Relaxed structures: MgZn3S2Se2

In MgZn3S2Se2, every Mg atom was replaced by Ca or Cd. Each began in the structure of MgZn3S2Se2, and the atoms and the lattice relaxed within its symmetry.

MgZn3S2Se2 (R3m), relaxed in AM05+U (VASP):
{"group": "R3m", "cell": {"a": 3.913, "c": 38.784}, "sites": [["Mg", "3a", 0, 0, 0.0041], ["S", "3a", 0, 0, 0.0674], ["S", "3a", 0, 0, 0.4786], ["Se", "3a", 0, 0, 0.6436], ["Se", "3a", 0, 0, 0.8927], ["Zn", "3a", 0, 0, 0.4191], ["Zn", "3a", 0, 0, 0.5813], ["Zn", "3a", 0, 0, 0.83]]}

MgZn3S2Se2 (R3m), relaxed in r2SCAN+rVV10 (our DFT code):
{"group": "R3m", "cell": {"a": 3.929, "c": 38.855}, "sites": [["Mg", "3a", 0, 0, 0.0038], ["S", "3a", 0, 0, 0.0667], ["S", "3a", 0, 0, 0.4785], ["Se", "3a", 0, 0, 0.6443], ["Se", "3a", 0, 0, 0.893], ["Zn", "3a", 0, 0, 0.4187], ["Zn", "3a", 0, 0, 0.5817], ["Zn", "3a", 0, 0, 0.83]]}

MgZn3S2Se2 (R3m), relaxed in HSE06 (our DFT code):
{"group": "R3m", "cell": {"a": 3.968, "c": 39.15}, "sites": [["Mg", "3a", 0, 0, 0.9963], ["S", "3a", 0, 0, 0.5216], ["S", "3a", 0, 0, 0.9336], ["Se", "3a", 0, 0, 0.1068], ["Se", "3a", 0, 0, 0.3553], ["Zn", "3a", 0, 0, 0.1699], ["Zn", "3a", 0, 0, 0.4181], ["Zn", "3a", 0, 0, 0.5816]]}

MgZn3S2Se2 (R3m), relaxed in LDA (CP2K):
{"group": "R3m", "cell": {"a": 3.892, "c": 38.583}, "sites": [["Mg", "3a", 0, 0, 0.996], ["S", "3a", 0, 0, 0.5214], ["S", "3a", 0, 0, 0.9324], ["Se", "3a", 0, 0, 0.1073], ["Se", "3a", 0, 0, 0.3562], ["Zn", "3a", 0, 0, 0.1702], ["Zn", "3a", 0, 0, 0.4187], ["Zn", "3a", 0, 0, 0.5811]]}

CaZn3S2Se2 (R3m), unstable to distortion according to a learned potential, relaxed in PBEsol (our DFT code):
{"group": "R3m", "cell": {"a": 3.962, "c": 40.671}, "sites": [["Ca", "3a", 0, 0, 0.9949], ["S", "3a", 0, 0, 0.5197], ["S", "3a", 0, 0, 0.9277], ["Se", "3a", 0, 0, 0.1094], ["Se", "3a", 0, 0, 0.363], ["Zn", "3a", 0, 0, 0.1695], ["Zn", "3a", 0, 0, 0.4224], ["Zn", "3a", 0, 0, 0.5766]]}

CaZn3S2Se2 (R3m), unstable to distortion according to a learned potential, relaxed in MS0 (VASP):
{"group": "R3m", "cell": {"a": 4.011, "c": 40.99}, "sites": [["Ca", "3a", 0, 0, 0.9951], ["S", "3a", 0, 0, 0.5198], ["S", "3a", 0, 0, 0.9278], ["Se", "3a", 0, 0, 0.1092], ["Se", "3a", 0, 0, 0.3631], ["Zn", "3a", 0, 0, 0.1692], ["Zn", "3a", 0, 0, 0.4223], ["Zn", "3a", 0, 0, 0.5767]]}

CaZn3S2Se2 (R3m), unstable to distortion according to a learned potential, relaxed in r2SCAN+rVV10 (our DFT code):
{"group": "R3m", "cell": {"a": 3.977, "c": 40.749}, "sites": [["Ca", "3a", 0, 0, 0.0049], ["S", "3a", 0, 0, 0.0723], ["S", "3a", 0, 0, 0.4804], ["Se", "3a", 0, 0, 0.637], ["Se", "3a", 0, 0, 0.8906], ["Zn", "3a", 0, 0, 0.4235], ["Zn", "3a", 0, 0, 0.5775], ["Zn", "3a", 0, 0, 0.8306]]}

CaZn3S2Se2 (R3m), unstable to distortion according to a learned potential, relaxed in HSE06 (our DFT code):
{"group": "R3m", "cell": {"a": 4.024, "c": 41.006}, "sites": [["Ca", "3a", 0, 0, 0.0046], ["S", "3a", 0, 0, 0.0718], ["S", "3a", 0, 0, 0.4803], ["Se", "3a", 0, 0, 0.6375], ["Se", "3a", 0, 0, 0.8909], ["Zn", "3a", 0, 0, 0.4233], ["Zn", "3a", 0, 0, 0.5777], ["Zn", "3a", 0, 0, 0.8307]]}

CaZn3S2Se2 (R3m), unstable to distortion according to a learned potential, relaxed in LDA (CP2K):
{"group": "R3m", "cell": {"a": 3.925, "c": 40.348}, "sites": [["Ca", "3a", 0, 0, 0.0052], ["S", "3a", 0, 0, 0.0726], ["S", "3a", 0, 0, 0.4803], ["Se", "3a", 0, 0, 0.6371], ["Se", "3a", 0, 0, 0.8905], ["Zn", "3a", 0, 0, 0.4233], ["Zn", "3a", 0, 0, 0.5775], ["Zn", "3a", 0, 0, 0.8303]]}

CdZn3S2Se2 (R3m), relaxed in r2SCAN (our DFT code):
{"group": "R3m", "cell": {"a": 3.967, "c": 39.601}, "sites": [["Cd", "3a", 0, 0, 0.995], ["S", "3a", 0, 0, 0.521], ["S", "3a", 0, 0, 0.9312], ["Se", "3a", 0, 0, 0.1079], ["Se", "3a", 0, 0, 0.3584], ["Zn", "3a", 0, 0, 0.1699], ["Zn", "3a", 0, 0, 0.4199], ["Zn", "3a", 0, 0, 0.58]]}

CdZn3S2Se2 (R3m), relaxed in PBEsol (our DFT code):
{"group": "R3m", "cell": {"a": 3.941, "c": 39.329}, "sites": [["Cd", "3a", 0, 0, 0.0052], ["S", "3a", 0, 0, 0.0688], ["S", "3a", 0, 0, 0.4789], ["Se", "3a", 0, 0, 0.6418], ["Se", "3a", 0, 0, 0.8921], ["Zn", "3a", 0, 0, 0.4198], ["Zn", "3a", 0, 0, 0.5802], ["Zn", "3a", 0, 0, 0.8299]]}

CdZn3S2Se2 (R3m), relaxed in AM05+U (VASP):
{"group": "R3m", "cell": {"a": 3.935, "c": 39.264}, "sites": [["Cd", "3a", 0, 0, 0.0052], ["S", "3a", 0, 0, 0.0692], ["S", "3a", 0, 0, 0.479], ["Se", "3a", 0, 0, 0.6414], ["Se", "3a", 0, 0, 0.892], ["Zn", "3a", 0, 0, 0.4202], ["Zn", "3a", 0, 0, 0.5798], ["Zn", "3a", 0, 0, 0.83]]}

CdZn3S2Se2 (R3m), relaxed in MS0 (VASP):
{"group": "R3m", "cell": {"a": 3.977, "c": 39.686}, "sites": [["Cd", "3a", 0, 0, 0.9952], ["S", "3a", 0, 0, 0.5211], ["S", "3a", 0, 0, 0.9315], ["Se", "3a", 0, 0, 0.1076], ["Se", "3a", 0, 0, 0.3582], ["Zn", "3a", 0, 0, 0.1694], ["Zn", "3a", 0, 0, 0.4198], ["Zn", "3a", 0, 0, 0.5803]]}

CdZn3S2Se2 (R3m), relaxed in r2SCAN+rVV10 (our DFT code):
{"group": "R3m", "cell": {"a": 3.947, "c": 39.461}, "sites": [["Cd", "3a", 0, 0, 0.9948], ["S", "3a", 0, 0, 0.521], ["S", "3a", 0, 0, 0.9311], ["Se", "3a", 0, 0, 0.108], ["Se", "3a", 0, 0, 0.3584], ["Zn", "3a", 0, 0, 0.1699], ["Zn", "3a", 0, 0, 0.4199], ["Zn", "3a", 0, 0, 0.58]]}

CdZn3S2Se2 (R3m), relaxed in HSE06 (our DFT code):
{"group": "R3m", "cell": {"a": 3.993, "c": 39.723}, "sites": [["Cd", "3a", 0, 0, 0.9953], ["S", "3a", 0, 0, 0.5211], ["S", "3a", 0, 0, 0.9315], ["Se", "3a", 0, 0, 0.1077], ["Se", "3a", 0, 0, 0.3579], ["Zn", "3a", 0, 0, 0.1699], ["Zn", "3a", 0, 0, 0.4197], ["Zn", "3a", 0, 0, 0.5802]]}

CdZn3S2Se2 (R3m), relaxed in LDA (CP2K):
{"group": "R3m", "cell": {"a": 3.907, "c": 39.051}, "sites": [["Cd", "3a", 0, 0, 0.0052], ["S", "3a", 0, 0, 0.0691], ["S", "3a", 0, 0, 0.479], ["Se", "3a", 0, 0, 0.6416], ["Se", "3a", 0, 0, 0.892], ["Zn", "3a", 0, 0, 0.4199], ["Zn", "3a", 0, 0, 0.5801], ["Zn", "3a", 0, 0, 0.8299]]}

CdZn3S2Se2 (R3m), held on the lattice of MgZn3S2Se2, relaxed in r2SCAN (our DFT code):
{"group": "R3m", "cell": {"a": 3.946, "c": 38.985}, "sites": [["Cd", "3a", 0, 0, 0.0051], ["S", "3a", 0, 0, 0.0691], ["S", "3a", 0, 0, 0.4791], ["Se", "3a", 0, 0, 0.6417], ["Se", "3a", 0, 0, 0.8922], ["Zn", "3a", 0, 0, 0.4198], ["Zn", "3a", 0, 0, 0.5799], ["Zn", "3a", 0, 0, 0.8298]]}

CdZn3S2Se2 (R3m), held on the lattice of MgZn3S2Se2, relaxed in PBEsol (our DFT code):
{"group": "R3m", "cell": {"a": 3.922, "c": 38.853}, "sites": [["Cd", "3a", 0, 0, 0.0053], ["S", "3a", 0, 0, 0.069], ["S", "3a", 0, 0, 0.4791], ["Se", "3a", 0, 0, 0.6418], ["Se", "3a", 0, 0, 0.8921], ["Zn", "3a", 0, 0, 0.4197], ["Zn", "3a", 0, 0, 0.58], ["Zn", "3a", 0, 0, 0.8297]]}

CdZn3S2Se2 (R3m), held on the lattice of MgZn3S2Se2, relaxed in MS0 (VASP):
{"group": "R3m", "cell": {"a": 3.952, "c": 39.003}, "sites": [["Cd", "3a", 0, 0, 0.9952], ["S", "3a", 0, 0, 0.5208], ["S", "3a", 0, 0, 0.9311], ["Se", "3a", 0, 0, 0.1077], ["Se", "3a", 0, 0, 0.3582], ["Zn", "3a", 0, 0, 0.1701], ["Zn", "3a", 0, 0, 0.42], ["Zn", "3a", 0, 0, 0.58]]}

CdZn3S2Se2 (R3m), held on the lattice of MgZn3S2Se2, relaxed in r2SCAN+rVV10 (our DFT code):
{"group": "R3m", "cell": {"a": 3.929, "c": 38.854}, "sites": [["Cd", "3a", 0, 0, 0.9948], ["S", "3a", 0, 0, 0.5208], ["S", "3a", 0, 0, 0.9308], ["Se", "3a", 0, 0, 0.1079], ["Se", "3a", 0, 0, 0.3584], ["Zn", "3a", 0, 0, 0.1702], ["Zn", "3a", 0, 0, 0.4202], ["Zn", "3a", 0, 0, 0.5802]]}

CdZn3S2Se2 (R3m), held on the lattice of MgZn3S2Se2, relaxed in HSE06 (our DFT code):
{"group": "R3m", "cell": {"a": 3.968, "c": 39.15}, "sites": [["Cd", "3a", 0, 0, 0.9952], ["S", "3a", 0, 0, 0.5209], ["S", "3a", 0, 0, 0.9312], ["Se", "3a", 0, 0, 0.1076], ["Se", "3a", 0, 0, 0.3579], ["Zn", "3a", 0, 0, 0.1701], ["Zn", "3a", 0, 0, 0.4199], ["Zn", "3a", 0, 0, 0.5804]]}

CdZn3S2Se2 (R3m), held on the lattice of MgZn3S2Se2, relaxed in LDA (CP2K):
{"group": "R3m", "cell": {"a": 3.892, "c": 38.582}, "sites": [["Cd", "3a", 0, 0, 0.0053], ["S", "3a", 0, 0, 0.0694], ["S", "3a", 0, 0, 0.4791], ["Se", "3a", 0, 0, 0.6417], ["Se", "3a", 0, 0, 0.892], ["Zn", "3a", 0, 0, 0.4198], ["Zn", "3a", 0, 0, 0.5799], ["Zn", "3a", 0, 0, 0.8296]]}
